RbKAuAs (Ama2)

RbKAuAs was derived from RbKAgP (P21/m) by replacing P by As, then replacing Ag by Au, then relaxing it anew from a structure of space group Ama2.

Method
Our DFT code relaxed the cell in r2SCAN, with our DFT code's soft PAW datasets, plane waves to 500 eV, Gaussian smearing of 0.02 eV. That geometry also served for the hybrid HSE06 (our DFT code). A copy was also relaxed with PBEsol (our DFT code) and the machine-learned potential MACE-MPA-0.

Computing times, on virtual CPUs of a shared AMD EPYC server
Method | k-points | One run
r2SCAN (our DFT code) | 4×4×4 | 59 s on 1 CPU
PBEsol (our DFT code) | 4×4×4 | 31 s on 1 CPU
OFR2 (VASP) | 4×4×4 | not given
HSE06 (our DFT code) | 3×3×3 | 60 s on 1 CPU
MACE-MPA-0 | n/a | under 1 s on 1 CPU
One run is the wall time to compute the 8-atom cell from scratch, at fixed geometry with those k-points, plus any analysis of its bands, orbitals and charges, which differs between methods.

Properties
Property | r2SCAN | HSE06 | PBEsol | MACE-MPA-0
Band gap (eV) | 1.29 | 1.61 | 0.96 | n/a
Formation energy (eV/atom) | −0.613 | n/a | −0.466 | −0.495
Volume per atom (Å³) | 31.31 | n/a | 30.35 | 32.39
Bulk modulus (GPa) | n/a | n/a | 21 | 20
Harmonic-mean electron mass (m_e) | 0.369 | n/a | 0.320 | n/a
Shear modulus (GPa) | n/a | n/a | 9 | 8

In r2SCAN the gap is direct; the valence edge is mainly As p; the conduction edge is mainly K s and Rb s.

Stability
At 0 K, r2SCAN finds no imaginary vibration at the zone centre. In r2SCAN another structure, of space group P21/m, lies 3 meV/atom lower.

Structure
data_RbKAuAs
_symmetry_space_group_name_H-M 'Ama2'
_symmetry_Int_Tables_number 40
_cell_length_a 6.4
_cell_length_b 7.664
_cell_length_c 10.213
_cell_angle_alpha 90
_cell_angle_beta 90
_cell_angle_gamma 90
loop_
_atom_site_label
_atom_site_fract_x
_atom_site_fract_y
_atom_site_fract_z
As1 0.25 0.2489 0.832
K1 0.25 0.3457 0.1586
Rb1 0.75 0.1533 0
Au1 0 0 0.3254